Relaxed structures: TaNiSi

In TaNiSi, every Ta atom was replaced by Ti, V or Nb. Each began in the structure of TaNiSi, and the atoms and the lattice relaxed within its symmetry.

TaNiSi (F-43m), relaxed in PBE (VASP):
{"group": "F-43m", "cell": {"a": 5.668}, "sites": [["Ni", "4a", 0, 0, 0], ["Si", "4c", 0.25, 0.25, 0.25], ["Ta", "4d", 0.25, 0.25, 0.75]]}

NbNiSi (F-43m), relaxed in PBE (VASP):
{"group": "F-43m", "cell": {"a": 5.67}, "sites": [["Nb", "4d", 0.25, 0.25, 0.75], ["Ni", "4a", 0, 0, 0], ["Si", "4c", 0.25, 0.25, 0.25]]}

VNiSi (F-43m), held on the lattice of TaNiSi, spin-polarized, relaxed in PBE (VASP):
{"group": "F-43m", "cell": {"a": 5.668}, "sites": [["Ni", "4a", 0, 0, 0], ["Si", "4c", 0.25, 0.25, 0.25], ["V", "4d", 0.25, 0.25, 0.75]]}
